Relaxed structures: InAl7N5P3

In InAl7N5P3, a fraction x of the P atoms was replaced by As. Every composition used one cell of 16 atoms with 3 of these sites, and the atoms and the lattice relaxed.

InAl7N5P3 (Pm), relaxed in PBEsol (our DFT code):
{"group": "Pm", "cell": {"a": 5.951, "b": 3.442, "c": 11.138, "beta": 90.6}, "sites": [["Al", "1a", 0.1265, 0, 0.7428], ["Al", "1a", 0.8093, 0, 0.9748], ["Al", "1a", 0.8218, 0, 0.5043], ["Al", "1b", 0.3118, 0.5, 0.4816], ["Al", "1b", 0.4073, 0.5, 0.0218], ["Al", "1b", 0.6389, 0.5, 0.2813], ["Al", "1b", 0.6976, 0.5, 0.75], ["In", "1a", 0.1793, 0, 0.2461], ["N", "1a", 0.1496, 0, 0.4451], ["N", "1a", 0.8245, 0, 0.6868], ["N", "1b", 0.3679, 0.5, 0.1955], ["N", "1b", 0.6576, 0.5, 0.4508], ["N", "1b", 0.6874, 0.5, 0.9247], ["P", "1a", 0.1913, 0, 0.9493], ["P", "1a", 0.7942, 0, 0.1824], ["P", "1b", 0.335, 0.5, 0.6827]]}

InAl7N5P3 (Pm), relaxed in AM05 (VASP):
{"group": "Pm", "cell": {"a": 5.95, "b": 3.443, "c": 11.135, "beta": 90.66}, "sites": [["Al", "1a", 0.1266, 0, 0.743], ["Al", "1a", 0.8099, 0, 0.9744], ["Al", "1a", 0.8218, 0, 0.5042], ["Al", "1b", 0.3114, 0.5, 0.4816], ["Al", "1b", 0.4089, 0.5, 0.0222], ["Al", "1b", 0.6382, 0.5, 0.2814], ["Al", "1b", 0.6981, 0.5, 0.7499], ["In", "1a", 0.1782, 0, 0.2458], ["N", "1a", 0.1492, 0, 0.445], ["N", "1a", 0.8246, 0, 0.6867], ["N", "1b", 0.3669, 0.5, 0.1958], ["N", "1b", 0.6576, 0.5, 0.4509], ["N", "1b", 0.6883, 0.5, 0.9245], ["P", "1a", 0.1922, 0, 0.9496], ["P", "1a", 0.7931, 0, 0.1822], ["P", "1b", 0.335, 0.5, 0.6828]]}

InAl7N5P3 (Pm), relaxed in r2SCAN+D3(BJ) (our DFT code):
{"group": "Pm", "cell": {"a": 5.944, "b": 3.429, "c": 11.104, "beta": 90.47}, "sites": [["Al", "1a", 0.1263, 0, 0.7422], ["Al", "1a", 0.8069, 0, 0.9765], ["Al", "1a", 0.822, 0, 0.5042], ["Al", "1b", 0.3135, 0.5, 0.4825], ["Al", "1b", 0.4021, 0.5, 0.0201], ["Al", "1b", 0.6399, 0.5, 0.2801], ["Al", "1b", 0.6965, 0.5, 0.7507], ["In", "1a", 0.1826, 0, 0.2466], ["N", "1a", 0.1514, 0, 0.4457], ["N", "1a", 0.8251, 0, 0.6869], ["N", "1b", 0.371, 0.5, 0.1938], ["N", "1b", 0.6577, 0.5, 0.4497], ["N", "1b", 0.6841, 0.5, 0.9256], ["P", "1a", 0.187, 0, 0.9485], ["P", "1a", 0.7987, 0, 0.1838], ["P", "1b", 0.3353, 0.5, 0.6831]]}

InAl7N5P3 (Pm), relaxed in TM (VASP):
{"group": "Pm", "cell": {"a": 5.936, "b": 3.436, "c": 11.115, "beta": 90.68}, "sites": [["Al", "1a", 0.1262, 0, 0.7432], ["Al", "1a", 0.8101, 0, 0.9746], ["Al", "1a", 0.8212, 0, 0.5046], ["Al", "1b", 0.3108, 0.5, 0.4816], ["Al", "1b", 0.4089, 0.5, 0.0215], ["Al", "1b", 0.6393, 0.5, 0.2817], ["Al", "1b", 0.6977, 0.5, 0.75], ["In", "1a", 0.179, 0, 0.2456], ["N", "1a", 0.1481, 0, 0.4461], ["N", "1a", 0.824, 0, 0.6867], ["N", "1b", 0.3696, 0.5, 0.1947], ["N", "1b", 0.6572, 0.5, 0.4511], ["N", "1b", 0.6886, 0.5, 0.9244], ["P", "1a", 0.192, 0, 0.9496], ["P", "1a", 0.7925, 0, 0.1821], ["P", "1b", 0.3347, 0.5, 0.6827]]}

InAl7N5P3 (Pm), relaxed in HSE06 (our DFT code):
{"group": "Pm", "cell": {"a": 5.957, "b": 3.437, "c": 11.128, "beta": 90.5}, "sites": [["Al", "1a", 0.1262, 0, 0.742], ["Al", "1a", 0.8072, 0, 0.9763], ["Al", "1a", 0.822, 0, 0.504], ["Al", "1b", 0.3133, 0.5, 0.4823], ["Al", "1b", 0.4031, 0.5, 0.0208], ["Al", "1b", 0.639, 0.5, 0.2802], ["Al", "1b", 0.6967, 0.5, 0.7508], ["In", "1a", 0.1824, 0, 0.2465], ["N", "1a", 0.1516, 0, 0.445], ["N", "1a", 0.8253, 0, 0.687], ["N", "1b", 0.3695, 0.5, 0.1946], ["N", "1b", 0.6576, 0.5, 0.4496], ["N", "1b", 0.6847, 0.5, 0.9257], ["P", "1a", 0.1879, 0, 0.9485], ["P", "1a", 0.7981, 0, 0.1838], ["P", "1b", 0.3353, 0.5, 0.6829]]}

InAl7N5P3 (Pm), relaxed in HSEsol (our DFT code):
{"group": "Pm", "cell": {"a": 5.925, "b": 3.421, "c": 11.074, "beta": 90.54}, "sites": [["Al", "1a", 0.1264, 0, 0.7423], ["Al", "1a", 0.808, 0, 0.9753], ["Al", "1a", 0.8219, 0, 0.5041], ["Al", "1b", 0.3124, 0.5, 0.4817], ["Al", "1b", 0.4054, 0.5, 0.0217], ["Al", "1b", 0.6386, 0.5, 0.2808], ["Al", "1b", 0.6972, 0.5, 0.7504], ["In", "1a", 0.181, 0, 0.2464], ["N", "1a", 0.1506, 0, 0.4445], ["N", "1a", 0.8252, 0, 0.687], ["N", "1b", 0.3681, 0.5, 0.1956], ["N", "1b", 0.6575, 0.5, 0.4501], ["N", "1b", 0.6859, 0.5, 0.9253], ["P", "1a", 0.1897, 0, 0.949], ["P", "1a", 0.7966, 0, 0.1832], ["P", "1b", 0.3353, 0.5, 0.6826]]}

InAl7N5P3 (Pm), relaxed in LDA (CP2K):
{"group": "Pm", "cell": {"a": 5.91, "b": 3.412, "c": 11.065, "beta": 90.44}, "sites": [["Al", "1a", 0.1255, 0, 0.7423], ["Al", "1a", 0.8067, 0, 0.9766], ["Al", "1a", 0.8217, 0, 0.504], ["Al", "1b", 0.3139, 0.5, 0.4827], ["Al", "1b", 0.4023, 0.5, 0.0198], ["Al", "1b", 0.6407, 0.5, 0.2804], ["Al", "1b", 0.6964, 0.5, 0.7507], ["In", "1a", 0.183, 0, 0.2468], ["N", "1a", 0.1517, 0, 0.4457], ["N", "1a", 0.8243, 0, 0.6868], ["N", "1b", 0.3723, 0.5, 0.1934], ["N", "1b", 0.6573, 0.5, 0.4498], ["N", "1b", 0.6843, 0.5, 0.9255], ["P", "1a", 0.1869, 0, 0.9483], ["P", "1a", 0.7985, 0, 0.1837], ["P", "1b", 0.3345, 0.5, 0.6833]]}

InAl7N5AsP2 (Pm), relaxed in PBEsol (our DFT code):
{"group": "Pm", "cell": {"a": 5.991, "b": 3.445, "c": 11.199, "beta": 90.4}, "sites": [["Al", "1a", 0.1246, 0, 0.7365], ["Al", "1a", 0.8069, 0, 0.9745], ["Al", "1a", 0.819, 0, 0.5037], ["Al", "1b", 0.3095, 0.5, 0.4808], ["Al", "1b", 0.4203, 0.5, 0.0282], ["Al", "1b", 0.6379, 0.5, 0.2826], ["Al", "1b", 0.6974, 0.5, 0.7501], ["As", "1a", 0.196, 0, 0.9479], ["In", "1a", 0.176, 0, 0.2471], ["N", "1a", 0.1463, 0, 0.4452], ["N", "1a", 0.8228, 0, 0.6855], ["N", "1b", 0.3669, 0.5, 0.1994], ["N", "1b", 0.6572, 0.5, 0.4506], ["N", "1b", 0.6898, 0.5, 0.9245], ["P", "1a", 0.7924, 0, 0.1824], ["P", "1b", 0.3371, 0.5, 0.6809]]}

InAl7N5AsP2 (Pm), relaxed in AM05 (VASP):
{"group": "Pm", "cell": {"a": 5.991, "b": 3.445, "c": 11.199, "beta": 90.49}, "sites": [["Al", "1a", 0.1249, 0, 0.7366], ["Al", "1a", 0.8077, 0, 0.974], ["Al", "1a", 0.8191, 0, 0.5037], ["Al", "1b", 0.3088, 0.5, 0.4807], ["Al", "1b", 0.4232, 0.5, 0.0292], ["Al", "1b", 0.6366, 0.5, 0.2828], ["Al", "1b", 0.6982, 0.5, 0.7499], ["As", "1a", 0.1976, 0, 0.9483], ["In", "1a", 0.1741, 0, 0.2468], ["N", "1a", 0.1455, 0, 0.4451], ["N", "1a", 0.823, 0, 0.6854], ["N", "1b", 0.3652, 0.5, 0.2], ["N", "1b", 0.6571, 0.5, 0.4506], ["N", "1b", 0.6913, 0.5, 0.9241], ["P", "1a", 0.7903, 0, 0.1819], ["P", "1b", 0.3373, 0.5, 0.6809]]}

InAl7N5AsP2 (Pm), relaxed in r2SCAN+D3(BJ) (our DFT code):
{"group": "Pm", "cell": {"a": 5.979, "b": 3.439, "c": 11.155, "beta": 90.33}, "sites": [["Al", "1a", 0.1253, 0, 0.7365], ["Al", "1a", 0.8031, 0, 0.9764], ["Al", "1a", 0.8201, 0, 0.5037], ["Al", "1b", 0.312, 0.5, 0.4816], ["Al", "1b", 0.4122, 0.5, 0.0255], ["Al", "1b", 0.6397, 0.5, 0.2814], ["Al", "1b", 0.6962, 0.5, 0.7507], ["As", "1a", 0.19, 0, 0.9477], ["In", "1a", 0.1804, 0, 0.2471], ["N", "1a", 0.1491, 0, 0.4456], ["N", "1a", 0.824, 0, 0.6859], ["N", "1b", 0.3706, 0.5, 0.1973], ["N", "1b", 0.6578, 0.5, 0.4497], ["N", "1b", 0.6854, 0.5, 0.9255], ["P", "1a", 0.7972, 0, 0.184], ["P", "1b", 0.3369, 0.5, 0.6813]]}

InAl7N5AsP2 (Pm), relaxed in TM (VASP):
{"group": "Pm", "cell": {"a": 5.971, "b": 3.444, "c": 11.164, "beta": 90.6}, "sites": [["Al", "1a", 0.1256, 0, 0.7374], ["Al", "1a", 0.8082, 0, 0.9737], ["Al", "1a", 0.8193, 0, 0.5042], ["Al", "1b", 0.308, 0.5, 0.4803], ["Al", "1b", 0.4236, 0.5, 0.0286], ["Al", "1b", 0.6373, 0.5, 0.2833], ["Al", "1b", 0.6981, 0.5, 0.7498], ["As", "1a", 0.1983, 0, 0.9491], ["In", "1a", 0.1735, 0, 0.2457], ["N", "1a", 0.1444, 0, 0.4457], ["N", "1a", 0.8232, 0, 0.6856], ["N", "1b", 0.3667, 0.5, 0.1996], ["N", "1b", 0.6573, 0.5, 0.4512], ["N", "1b", 0.6922, 0.5, 0.9238], ["P", "1a", 0.7875, 0, 0.1815], ["P", "1b", 0.3368, 0.5, 0.6807]]}

InAl7N5AsP2 (Pm), relaxed in HSE06 (our DFT code):
{"group": "Pm", "cell": {"a": 5.985, "b": 3.455, "c": 11.171, "beta": 90.44}, "sites": [["Al", "1a", 0.1257, 0, 0.7367], ["Al", "1a", 0.8041, 0, 0.9758], ["Al", "1a", 0.8204, 0, 0.5037], ["Al", "1b", 0.3117, 0.5, 0.4811], ["Al", "1b", 0.4135, 0.5, 0.0262], ["Al", "1b", 0.6386, 0.5, 0.2816], ["Al", "1b", 0.6962, 0.5, 0.7507], ["As", "1a", 0.1924, 0, 0.9483], ["In", "1a", 0.1796, 0, 0.2466], ["N", "1a", 0.1493, 0, 0.4447], ["N", "1a", 0.8241, 0, 0.6861], ["N", "1b", 0.3684, 0.5, 0.1986], ["N", "1b", 0.6581, 0.5, 0.4497], ["N", "1b", 0.6869, 0.5, 0.9254], ["P", "1a", 0.7949, 0, 0.1839], ["P", "1b", 0.3361, 0.5, 0.681]]}

InAl7N5AsP2 (Pm), relaxed in HSEsol (our DFT code):
{"group": "Pm", "cell": {"a": 5.949, "b": 3.438, "c": 11.114, "beta": 90.5}, "sites": [["Al", "1a", 0.1261, 0, 0.7373], ["Al", "1a", 0.8055, 0, 0.9745], ["Al", "1a", 0.8203, 0, 0.5039], ["Al", "1b", 0.3105, 0.5, 0.4803], ["Al", "1b", 0.4165, 0.5, 0.0274], ["Al", "1b", 0.638, 0.5, 0.2822], ["Al", "1b", 0.6969, 0.5, 0.7502], ["As", "1a", 0.1949, 0, 0.949], ["In", "1a", 0.1775, 0, 0.2463], ["N", "1a", 0.1481, 0, 0.4441], ["N", "1a", 0.8241, 0, 0.6861], ["N", "1b", 0.3664, 0.5, 0.1998], ["N", "1b", 0.6579, 0.5, 0.4503], ["N", "1b", 0.6885, 0.5, 0.9249], ["P", "1a", 0.7927, 0, 0.183], ["P", "1b", 0.3361, 0.5, 0.6806]]}

InAl7N5AsP2 (Pm), relaxed in LDA (CP2K):
{"group": "Pm", "cell": {"a": 5.948, "b": 3.42, "c": 11.117, "beta": 90.25}, "sites": [["Al", "1a", 0.124, 0, 0.7364], ["Al", "1a", 0.803, 0, 0.9766], ["Al", "1a", 0.8196, 0, 0.5034], ["Al", "1b", 0.3122, 0.5, 0.4818], ["Al", "1b", 0.4133, 0.5, 0.0255], ["Al", "1b", 0.6404, 0.5, 0.2816], ["Al", "1b", 0.696, 0.5, 0.7508], ["As", "1a", 0.1904, 0, 0.9474], ["In", "1a", 0.1807, 0, 0.2473], ["N", "1a", 0.149, 0, 0.4457], ["N", "1a", 0.8229, 0, 0.6858], ["N", "1b", 0.3722, 0.5, 0.1971], ["N", "1b", 0.6572, 0.5, 0.4498], ["N", "1b", 0.6858, 0.5, 0.9254], ["P", "1a", 0.7974, 0, 0.184], ["P", "1b", 0.3361, 0.5, 0.6816]]}

InAl7N5As2P (Pm), relaxed in PBEsol (our DFT code):
{"group": "Pm", "cell": {"a": 6.004, "b": 3.474, "c": 11.265, "beta": 91.03}, "sites": [["Al", "1a", 0.1208, 0, 0.7481], ["Al", "1a", 0.8114, 0, 0.9698], ["Al", "1a", 0.8207, 0, 0.5047], ["Al", "1b", 0.3053, 0.5, 0.4779], ["Al", "1b", 0.4134, 0.5, 0.0232], ["Al", "1b", 0.6343, 0.5, 0.2851], ["Al", "1b", 0.7035, 0.5, 0.7498], ["As", "1a", 0.7913, 0, 0.1803], ["As", "1b", 0.3342, 0.5, 0.6822], ["In", "1a", 0.1835, 0, 0.2454], ["N", "1a", 0.1468, 0, 0.4428], ["N", "1a", 0.8246, 0, 0.6873], ["N", "1b", 0.3678, 0.5, 0.1964], ["N", "1b", 0.656, 0.5, 0.4523], ["N", "1b", 0.6915, 0.5, 0.9224], ["P", "1a", 0.195, 0, 0.9522]]}

InAl7N5As2P (Pm), relaxed in HSE06 (our DFT code):
{"group": "Pm", "cell": {"a": 6.006, "b": 3.476, "c": 11.247, "beta": 90.91}, "sites": [["Al", "1a", 0.1208, 0, 0.7468], ["Al", "1a", 0.809, 0, 0.9713], ["Al", "1a", 0.8211, 0, 0.5045], ["Al", "1b", 0.3073, 0.5, 0.4788], ["Al", "1b", 0.4081, 0.5, 0.022], ["Al", "1b", 0.6348, 0.5, 0.2839], ["Al", "1b", 0.7017, 0.5, 0.7506], ["As", "1a", 0.7952, 0, 0.1818], ["As", "1b", 0.3336, 0.5, 0.6826], ["In", "1a", 0.1868, 0, 0.2457], ["N", "1a", 0.1497, 0, 0.4427], ["N", "1a", 0.825, 0, 0.6878], ["N", "1b", 0.3694, 0.5, 0.1957], ["N", "1b", 0.6566, 0.5, 0.451], ["N", "1b", 0.6889, 0.5, 0.9234], ["P", "1a", 0.1918, 0, 0.9514]]}

InAl7N5As3 (Pm), relaxed in PBEsol (our DFT code):
{"group": "Pm", "cell": {"a": 6.059, "b": 3.467, "c": 11.331, "beta": 90.68}, "sites": [["Al", "1a", 0.117, 0, 0.7419], ["Al", "1a", 0.8091, 0, 0.9694], ["Al", "1a", 0.8173, 0, 0.5038], ["Al", "1b", 0.3017, 0.5, 0.4774], ["Al", "1b", 0.4281, 0.5, 0.03], ["Al", "1b", 0.6332, 0.5, 0.2864], ["Al", "1b", 0.703, 0.5, 0.7498], ["As", "1a", 0.1993, 0, 0.9506], ["As", "1a", 0.7913, 0, 0.1803], ["As", "1b", 0.3366, 0.5, 0.6807], ["In", "1a", 0.1807, 0, 0.2467], ["N", "1a", 0.143, 0, 0.4431], ["N", "1a", 0.8222, 0, 0.6857], ["N", "1b", 0.3679, 0.5, 0.2001], ["N", "1b", 0.6559, 0.5, 0.452], ["N", "1b", 0.6936, 0.5, 0.9219]]}

InAl7N5As3 (Pm), relaxed in AM05 (VASP):
{"group": "Pm", "cell": {"a": 6.045, "b": 3.479, "c": 11.318, "beta": 91.1}, "sites": [["Al", "1a", 0.1197, 0, 0.7431], ["Al", "1a", 0.8127, 0, 0.9675], ["Al", "1a", 0.818, 0, 0.5042], ["Al", "1b", 0.2993, 0.5, 0.4766], ["Al", "1b", 0.4341, 0.5, 0.0318], ["Al", "1b", 0.6299, 0.5, 0.2871], ["Al", "1b", 0.7052, 0.5, 0.749], ["As", "1a", 0.2049, 0, 0.9525], ["As", "1a", 0.783, 0, 0.1787], ["As", "1b", 0.3364, 0.5, 0.6804], ["In", "1a", 0.1753, 0, 0.2454], ["N", "1a", 0.1407, 0, 0.4423], ["N", "1a", 0.8236, 0, 0.6857], ["N", "1b", 0.3621, 0.5, 0.2022], ["N", "1b", 0.6564, 0.5, 0.4524], ["N", "1b", 0.6986, 0.5, 0.921]]}

InAl7N5As3 (Pm), relaxed in r2SCAN+D3(BJ) (our DFT code):
{"group": "Pm", "cell": {"a": 6.029, "b": 3.476, "c": 11.268, "beta": 90.74}, "sites": [["Al", "1a", 0.1198, 0, 0.7417], ["Al", "1a", 0.8052, 0, 0.9714], ["Al", "1a", 0.8192, 0, 0.5041], ["Al", "1b", 0.3054, 0.5, 0.4781], ["Al", "1b", 0.4181, 0.5, 0.0267], ["Al", "1b", 0.6353, 0.5, 0.285], ["Al", "1b", 0.7011, 0.5, 0.7504], ["As", "1a", 0.194, 0, 0.9508], ["As", "1a", 0.7942, 0, 0.1821], ["As", "1b", 0.3354, 0.5, 0.681], ["In", "1a", 0.1846, 0, 0.2462], ["N", "1a", 0.1469, 0, 0.4432], ["N", "1a", 0.8237, 0, 0.6866], ["N", "1b", 0.3704, 0.5, 0.1984], ["N", "1b", 0.6571, 0.5, 0.4511], ["N", "1b", 0.6896, 0.5, 0.9231]]}

InAl7N5As3 (Pm), relaxed in TM (VASP):
{"group": "Pm", "cell": {"a": 6.015, "b": 3.481, "c": 11.272, "beta": 91.45}, "sites": [["Al", "1a", 0.1221, 0, 0.7442], ["Al", "1a", 0.8158, 0, 0.9662], ["Al", "1a", 0.8183, 0, 0.5052], ["Al", "1b", 0.2969, 0.5, 0.4756], ["Al", "1b", 0.4382, 0.5, 0.0323], ["Al", "1b", 0.629, 0.5, 0.2881], ["Al", "1b", 0.706, 0.5, 0.7485], ["As", "1a", 0.209, 0, 0.9541], ["As", "1a", 0.776, 0, 0.1772], ["As", "1b", 0.3357, 0.5, 0.6799], ["In", "1a", 0.1716, 0, 0.2437], ["N", "1a", 0.1378, 0, 0.4424], ["N", "1a", 0.8245, 0, 0.6861], ["N", "1b", 0.3604, 0.5, 0.2029], ["N", "1b", 0.6565, 0.5, 0.4533], ["N", "1b", 0.7022, 0.5, 0.9202]]}

InAl7N5As3 (Pm), relaxed in HSE06 (our DFT code):
{"group": "Pm", "cell": {"a": 6.028, "b": 3.498, "c": 11.279, "beta": 90.97}, "sites": [["Al", "1a", 0.1211, 0, 0.7421], ["Al", "1a", 0.8067, 0, 0.97], ["Al", "1a", 0.8199, 0, 0.5044], ["Al", "1b", 0.3044, 0.5, 0.4774], ["Al", "1b", 0.4201, 0.5, 0.0277], ["Al", "1b", 0.6339, 0.5, 0.2855], ["Al", "1b", 0.7016, 0.5, 0.7501], ["As", "1a", 0.1978, 0, 0.9521], ["As", "1a", 0.7899, 0, 0.1814], ["As", "1b", 0.3341, 0.5, 0.6807], ["In", "1a", 0.1827, 0, 0.2453], ["N", "1a", 0.1467, 0, 0.4421], ["N", "1a", 0.8242, 0, 0.6868], ["N", "1b", 0.3668, 0.5, 0.2005], ["N", "1b", 0.6577, 0.5, 0.4513], ["N", "1b", 0.6924, 0.5, 0.9226]]}

InAl7N5As3 (Pm), relaxed in HSEsol (our DFT code):
{"group": "Pm", "cell": {"a": 5.99, "b": 3.479, "c": 11.22, "beta": 91.09}, "sites": [["Al", "1a", 0.1222, 0, 0.7428], ["Al", "1a", 0.8087, 0, 0.9687], ["Al", "1a", 0.8199, 0, 0.5047], ["Al", "1b", 0.3031, 0.5, 0.4766], ["Al", "1b", 0.4242, 0.5, 0.0292], ["Al", "1b", 0.6328, 0.5, 0.2861], ["Al", "1b", 0.7025, 0.5, 0.7495], ["As", "1a", 0.2007, 0, 0.9529], ["As", "1a", 0.7865, 0, 0.1803], ["As", "1b", 0.3344, 0.5, 0.6801], ["In", "1a", 0.1797, 0, 0.245], ["N", "1a", 0.1449, 0, 0.4415], ["N", "1a", 0.8246, 0, 0.6869], ["N", "1b", 0.3639, 0.5, 0.2018], ["N", "1b", 0.6574, 0.5, 0.4519], ["N", "1b", 0.6945, 0.5, 0.922]]}

InAl7N5As3 (Pm), relaxed in LDA (CP2K):
{"group": "Pm", "cell": {"a": 6.001, "b": 3.453, "c": 11.234, "beta": 90.74}, "sites": [["Al", "1a", 0.1178, 0, 0.7419], ["Al", "1a", 0.808, 0, 0.9708], ["Al", "1a", 0.8179, 0, 0.5037], ["Al", "1b", 0.3041, 0.5, 0.4782], ["Al", "1b", 0.4235, 0.5, 0.0278], ["Al", "1b", 0.6345, 0.5, 0.2856], ["Al", "1b", 0.7018, 0.5, 0.7502], ["As", "1a", 0.1973, 0, 0.9507], ["As", "1a", 0.7916, 0, 0.1814], ["As", "1b", 0.3348, 0.5, 0.6814], ["In", "1a", 0.1828, 0, 0.2463], ["N", "1a", 0.1452, 0, 0.4433], ["N", "1a", 0.8224, 0, 0.6862], ["N", "1b", 0.3703, 0.5, 0.1987], ["N", "1b", 0.6555, 0.5, 0.4512], ["N", "1b", 0.6926, 0.5, 0.9226]]}
